Orthorhombic CoNiAl2 from first principles

This crystal was built from NiB (Cmcm) by replacing 50% of the Ni by Co in an ordered pattern, then replacing B by Al.

Structure relaxed by PBEsol in the program VASP. Relaxed separately: the machine-learned potential PET-OMat-S.

Computing times, on virtual CPUs of a shared AMD EPYC server
Method | k-points | One run
PBEsol (VASP) | 11×12×12 | 2.7 min on 1 CPU
r2SCAN (VASP) | 11×12×12 | 8.4 min on 2 CPUs
RPA@r2SCAN (VASP) | n/a | 75 min on 16 CPUs
PET-OMat-S | n/a | under 1 s on 1 CPU
One run is the wall time to compute the 4-atom cell from scratch, at fixed geometry with those k-points, plus any analysis of its bands, orbitals and charges, which differs between methods. The RPA's time for a cell covers about twenty starts of its program, on the primitive cell and several k-meshes, which count as one run.

The cell's proportions changed by 45% as it relaxed. A machine-learned potential finds that this structure, once disturbed, distorts and gains at least 240 meV per atom. The properties listed below are for a state with no moment on Co or Ni. Optical values are for the mean permittivity over polarisations, from direct transitions, broadened by 0.1 eV or more, and lack excitons, local fields and phonons. They have a k-mesh of their own (20×22×22), which can leave them a few per cent off. Free electrons have Gaussian fillings of 0.2 eV here, and an assumed damping of 0.1 eV. In tests on known metals, the reflectance of orange or red light was typically 5 points off, but up to 30 in coloured ones such as copper and gold. In tests on known crystals, the index and extinction at 193 nm were typically 0.1 off, and at times 0.6. The Fermi velocity is from interpolated bands, which at times puts it 10 to 20% too low. The density of states is a broadened average over interpolated bands, and can be 20% or more from the value at the Fermi level itself.

Property | Method and value
Formation energy (eV/atom) | PBEsol gives −0.385, PET-OMat-S gives −0.375
Volume per atom (Å³) | PBEsol gives 12.06, PET-OMat-S gives 12.44
Reflectance at 589 nm (%) | PBEsol gives 40.6
Refractive index at 589 nm | PBEsol gives 2.55
Extinction coefficient at 193 nm | PBEsol gives 2.55
Density of states at E_F (states/eV per atom) | PBEsol gives 0.45
Mean Fermi velocity (10⁵ m/s) | PBEsol gives 4.3

It has no band gap in PBEsol, and the states at the Fermi level are mainly Co d and Ni d.

A sample of this composition has been made, with a cell that fits Pm-3m (Muralikrishna et al., 2020).

At 0 K, PET-OMat-S finds it unstable against strain. The RPA's numerical error is about 5 meV per atom in a crystal with a clear gap and 15 in one without, or at times three times that, so it doesn't resolve smaller differences. Its formation energies count from magnetic elements whose own energies can be 0.1 to 0.2 eV per atom off. In RPA@r2SCAN (VASP), at the PBEsol geometry and so with some strain energy, this crystal's formation energy from the elements is −0.301 eV/atom.

data_CoNiAl2
_symmetry_space_group_name_H-M 'Amm2'
_symmetry_Int_Tables_number 38
_cell_length_a 3.997
_cell_length_b 2.661
_cell_length_c 9.068
_cell_angle_alpha 90
_cell_angle_beta 90
_cell_angle_gamma 90
loop_
_atom_site_label
_atom_site_fract_x
_atom_site_fract_y
_atom_site_fract_z
Al1 0 0 0.4075
Al2 0.5 0 0.5903
Ni1 0 0 0.1507
Co1 0.5 0 0.8515